Relaxed structures: MgZnS2

In MgZnS2, one Mg atom in 9 was replaced by Cu, Cd or Au. All runs used one cell of 36 atoms, in which the atoms and the lattice relaxed.

MgZnS2 (P3m1), relaxed in optPBE-vdW (VASP):
{"group": "P3m1", "cell": {"a": 3.952, "c": 6.445}, "sites": [["Mg", "1a", 0, 0, 0.9995], ["S", "1a", 0, 0, 0.6155], ["S", "1b", "1/3", "2/3", 0.1285], ["Zn", "1b", "1/3", "2/3", 0.4964]]}

Cu substituting for Mg in MgZnS2 (P3m1), 1 in 9, spin-polarized, relaxed in r2SCAN (VASP):
{"group": "R3m", "cell": {"a": 11.645, "c": 19.147}, "sites": [["Cu", "3a", 0, 0, 0.0035], ["Mg", "3a", 0, 0, 0.3339], ["Mg", "3a", 0, 0, 0.6666], ["Mg", "18c", 0.003, 0.3363, 0.6673], ["S", "3a", 0, 0, 0.1247], ["S", "3a", 0, 0, 0.4618], ["S", "3a", 0, 0, 0.7942], ["S", "9b", 0.105, 0.21, 0.9572], ["S", "9b", 0.1106, 0.5553, 0.9562], ["S", "9b", 0.1108, 0.5554, 0.2892], ["S", "18c", 0.0007, 0.3335, 0.7955], ["Zn", "9b", 0.1098, 0.2196, 0.1672], ["Zn", "9b", 0.1102, 0.2205, 0.8356], ["Zn", "9b", 0.1108, 0.5554, 0.1677]]}

Cu substituting for Mg in MgZnS2 (P3m1), 1 in 9, spin-polarized, relaxed in PBEsol (VASP):
{"group": "R3m", "cell": {"a": 11.595, "c": 19.087}, "sites": [["Cu", "3a", 0, 0, 0.0041], ["Mg", "3a", 0, 0, 0.334], ["Mg", "3a", 0, 0, 0.6666], ["Mg", "18c", 0.0002, 0.3299, 0.0007], ["S", "3a", 0, 0, 0.1242], ["S", "3a", 0, 0, 0.4621], ["S", "3a", 0, 0, 0.7946], ["S", "9b", 0.104, 0.208, 0.9571], ["S", "9b", 0.1104, 0.5552, 0.9556], ["S", "9b", 0.1107, 0.5553, 0.2884], ["S", "18c", 0.0009, 0.3334, 0.796], ["Zn", "9b", 0.1098, 0.2196, 0.1671], ["Zn", "9b", 0.11, 0.22, 0.8359], ["Zn", "9b", 0.1107, 0.5553, 0.1672]]}

Cu substituting for Mg in MgZnS2 (P3m1), 1 in 9, spin-polarized, relaxed in optPBE-vdW (VASP):
{"group": "R3m", "cell": {"a": 11.784, "c": 19.35}, "sites": [["Cu", "3a", 0, 0, 0.0039], ["Mg", "3a", 0, 0, 0.3336], ["Mg", "3a", 0, 0, 0.6661], ["Mg", "18c", 0.0031, 0.3362, 0.667], ["S", "3a", 0, 0, 0.1252], ["S", "3a", 0, 0, 0.4611], ["S", "3a", 0, 0, 0.7933], ["S", "9b", 0.1057, 0.2114, 0.9577], ["S", "9b", 0.1104, 0.5552, 0.9572], ["S", "9b", 0.1108, 0.5554, 0.2897], ["S", "18c", 0.0008, 0.3335, 0.7948], ["Zn", "9b", 0.1101, 0.2202, 0.8356], ["Zn", "9b", 0.1102, 0.2204, 0.1678], ["Zn", "9b", 0.1107, 0.5554, 0.1675]]}

Cd substituting for Mg in MgZnS2 (P3m1), 1 in 9, relaxed in r2SCAN (VASP):
{"group": "R3m", "cell": {"a": 11.739, "c": 19.212}, "sites": [["Cd", "3a", 0, 0, 0.0018], ["Mg", "3a", 0, 0, 0.3339], ["Mg", "3a", 0, 0, 0.667], ["Mg", "18c", 0.0007, 0.3337, 0.3339], ["S", "3a", 0, 0, 0.1336], ["S", "3a", 0, 0, 0.4623], ["S", "3a", 0, 0, 0.7952], ["S", "9b", 0.104, 0.552, 0.6209], ["S", "9b", 0.1107, 0.5554, 0.9571], ["S", "9b", 0.1111, 0.5555, 0.2897], ["S", "18c", 0.0008, 0.3336, 0.1284], ["Zn", "9b", 0.1096, 0.5548, 0.8356], ["Zn", "9b", 0.1101, 0.555, 0.4996], ["Zn", "9b", 0.1111, 0.2222, 0.5013]]}

Cd substituting for Mg in MgZnS2 (P3m1), 1 in 9, relaxed in PBEsol (VASP):
{"group": "R3m", "cell": {"a": 11.688, "c": 19.162}, "sites": [["Cd", "3a", 0, 0, 0.0024], ["Mg", "3a", 0, 0, 0.3341], ["Mg", "3a", 0, 0, 0.6669], ["Mg", "18c", 0.0005, 0.3338, 0.3341], ["S", "3a", 0, 0, 0.1334], ["S", "3a", 0, 0, 0.4626], ["S", "3a", 0, 0, 0.7955], ["S", "9b", 0.1054, 0.5527, 0.6207], ["S", "9b", 0.1107, 0.5553, 0.9565], ["S", "9b", 0.1111, 0.5555, 0.2889], ["S", "18c", 0.0005, 0.3334, 0.129], ["Zn", "9b", 0.1097, 0.5549, 0.8354], ["Zn", "9b", 0.1108, 0.5554, 0.4998], ["Zn", "9b", 0.1111, 0.5556, 0.1675]]}

Cd substituting for Mg in MgZnS2 (P3m1), 1 in 9, relaxed in optPBE-vdW (VASP):
{"group": "R3m", "cell": {"a": 11.875, "c": 19.416}, "sites": [["Cd", "3a", 0, 0, 0.0019], ["Mg", "3a", 0, 0, 0.3335], ["Mg", "3a", 0, 0, 0.6665], ["Mg", "18c", 0.001, 0.3339, 0.3337], ["S", "3a", 0, 0, 0.1337], ["S", "3a", 0, 0, 0.4614], ["S", "3a", 0, 0, 0.7944], ["S", "9b", 0.1032, 0.5516, 0.6216], ["S", "9b", 0.1106, 0.5553, 0.9579], ["S", "9b", 0.1111, 0.2222, 0.6235], ["S", "18c", 0.0006, 0.3335, 0.1278], ["Zn", "9b", 0.1094, 0.5547, 0.8358], ["Zn", "9b", 0.1106, 0.5553, 0.4999], ["Zn", "9b", 0.1111, 0.5556, 0.1677]]}

Au substituting for Mg in MgZnS2 (P3m1), 1 in 9, spin-polarized, relaxed in r2SCAN (VASP):
{"group": "R3m", "cell": {"a": 11.666, "c": 19.309}, "sites": [["Au", "3a", 0, 0, 0.0117], ["Mg", "3a", 0, 0, 0.3344], ["Mg", "3a", 0, 0, 0.6648], ["Mg", "18c", 0.0037, 0.3363, 0.6674], ["S", "3a", 0, 0, 0.1359], ["S", "3a", 0, 0, 0.4619], ["S", "3a", 0, 0, 0.7921], ["S", "9b", 0.1094, 0.5547, 0.958], ["S", "9b", 0.1096, 0.2191, 0.9528], ["S", "9b", 0.1103, 0.5551, 0.2882], ["S", "18c", 0.0005, 0.3325, 0.128], ["Zn", "9b", 0.1095, 0.5547, 0.8371], ["Zn", "9b", 0.11, 0.555, 0.1671], ["Zn", "9b", 0.1103, 0.2206, 0.8325]]}

Au substituting for Mg in MgZnS2 (P3m1), 1 in 9, spin-polarized, relaxed in PBEsol (VASP):
{"group": "R3m", "cell": {"a": 11.611, "c": 19.265}, "sites": [["Au", "3a", 0, 0, 0.012], ["Mg", "3a", 0, 0, 0.3342], ["Mg", "3a", 0, 0, 0.6653], ["Mg", "18c", 0.0043, 0.337, 0.6676], ["S", "3a", 0, 0, 0.1354], ["S", "3a", 0, 0, 0.462], ["S", "3a", 0, 0, 0.7928], ["S", "9b", 0.1085, 0.2171, 0.9525], ["S", "9b", 0.1091, 0.5545, 0.9574], ["S", "9b", 0.1104, 0.5552, 0.2875], ["S", "18c", 0.0006, 0.3327, 0.1285], ["Zn", "9b", 0.1091, 0.5545, 0.8369], ["Zn", "9b", 0.1105, 0.221, 0.8327], ["Zn", "9b", 0.1106, 0.5553, 0.1669]]}

Au substituting for Mg in MgZnS2 (P3m1), 1 in 9, spin-polarized, relaxed in optPBE-vdW (VASP):
{"group": "R3m", "cell": {"a": 11.803, "c": 19.52}, "sites": [["Au", "3a", 0, 0, 0.0123], ["Mg", "3a", 0, 0, 0.3339], ["Mg", "3a", 0, 0, 0.665], ["Mg", "18c", 0.0036, 0.336, 0.6671], ["S", "3a", 0, 0, 0.1367], ["S", "3a", 0, 0, 0.4609], ["S", "3a", 0, 0, 0.7918], ["S", "9b", 0.1092, 0.5546, 0.9588], ["S", "9b", 0.1105, 0.2209, 0.9532], ["S", "9b", 0.1106, 0.5553, 0.2888], ["S", "18c", 0.0005, 0.3346, 0.7939], ["Zn", "9b", 0.1083, 0.5541, 0.8374], ["Zn", "9b", 0.1106, 0.5553, 0.167], ["Zn", "9b", 0.1106, 0.2213, 0.8327]]}
